Crystal record: CuMn2BiTe4 (Cm)

The starting structure is that of CdMnTe2 (R3m), with Cd replaced by equal parts of Cu and Bi in one ordered arrangement.

The geometry is from PBE (GPAW, 550 eV cutoff) under symmetry constraints.

Computing times, on virtual CPUs of a shared server
Method | k-points | One run
PBE (GPAW) | 6×6×3 | 4.3 min on 8 CPUs
One run is the wall time to compute the 8-atom cell from scratch, at fixed geometry with those k-points, plus any analysis of its bands, orbitals and charges, which differs between methods.

A machine-learned potential finds that this structure, once disturbed, distorts and gains at least 8 meV per atom. The formation energy's elemental references include antiferromagnetic fcc Mn. The spins were started parallel, and another order may lie lower.

The crystal is monoclinic (Cm). Its primitive cell in fractional coordinates:
a, b, c = 7.879, 7.879, 7.816 Å; α, β, γ = 98.57°, 98.57°, 33.35°
Mn 0.2423 0.2423 0.7285
Mn 0.7606 0.7606 0.2602
Cu 0.497 0.497 0.5147
Te 0.7904 0.7904 0.9214
Te 0.0604 0.0604 0.6519
Te 0.3221 0.3221 0.4371
Te 0.5776 0.5776 0.2384
Bi 0.9997 0.9997 0.9977

Mn has 4 Te at 2.72 to 2.75 Å; Cu has 4 Te at 2.62 to 2.64 Å; Bi has 4 Te at 2.99 to 3.12 Å.

Formation energy (eV/atom): PBE gives −0.043
Spin moment per atom (μB): PBE gives 1.25
Volume per atom (Å³): PBE gives 32.93

It has no band gap in PBE. The machine-learned potential MACE-MPA-0+D3(BJ) has no result, as it relaxes the crystal to another structure.